Relaxed structures: Mg4Ge2SnSiN8

Shear strain was applied to Mg4Ge2SnSiN8 between [001] and [100]. The strain is the decrease of the right angle between them, in hundredths of a radian. Indices refer to the conventional cell of the ordered crystal (P1). Only the atoms relaxed in the strained cells.

Mg4Ge2SnSiN8 (P1), +0.75% shear strain between [001] and [100], relaxed in PBE (VASP):
16
Lattice="-0.0202 -5.2334 0 0.0173 0.0019 5.5898 -6.6884 5.2082 0" pbc="T T T"
N -1.083 -2.091 0.873
Mg -0.904 0.043 0.938
Ge -4.12 0.009 0.992
N -3.982 -1.885 1.124
Si -2.52 -2.604 1.821
N -5.75 0.523 1.781
N -2.644 0.86 1.779
Mg -5.871 2.644 1.821
N -2.373 -2.074 3.524
Mg -2.505 0.027 3.675
Sn -5.84 -0.007 3.78
N -5.963 3.147 3.887
N -0.867 -4.491 4.604
Ge -0.91 -2.627 4.625
Mg -4.08 2.645 4.696
N -4.139 0.546 4.798

Mg4Ge2SnSiN8 (P1), +1.5% shear strain between [001] and [100], relaxed in PBE (VASP):
16
Lattice="-0.0399 -5.2334 0 0.0173 0.0019 5.5898 -6.6688 5.183 0" pbc="T T T"
N -1.093 -2.096 0.874
Mg -0.902 0.04 0.937
Ge -4.119 -0.006 0.992
N -3.992 -1.899 1.123
Si -2.53 -2.615 1.821
N -5.749 0.503 1.782
N -2.641 0.85 1.779
Mg -5.861 2.623 1.821
N -2.383 -2.083 3.523
Mg -2.502 0.018 3.675
Sn -5.837 -0.031 3.78
N -5.953 3.124 3.888
N -0.883 -4.493 4.604
Ge -0.92 -2.63 4.625
Mg -4.069 2.628 4.696
N -4.137 0.53 4.798

Mg4Ge2SnSiN8 (P1), +2.25% shear strain between [001] and [100], relaxed in PBE (VASP):
16
Lattice="-0.0595 -5.2334 0 0.0173 0.002 5.5898 -6.6492 5.1579 0" pbc="T T T"
N -1.103 -2.1 0.875
Mg -0.899 0.036 0.937
Ge -4.117 -0.021 0.992
N -4.001 -1.913 1.122
Si -2.54 -2.625 1.821
N -5.748 0.482 1.783
N -2.639 0.839 1.779
Mg -5.85 2.601 1.822
N -2.394 -2.092 3.523
Mg -2.498 0.009 3.675
Sn -5.834 -0.054 3.78
N -5.943 3.101 3.888
N -0.9 -4.495 4.604
Ge -0.929 -2.632 4.625
Mg -4.059 2.611 4.696
N -4.136 0.514 4.798
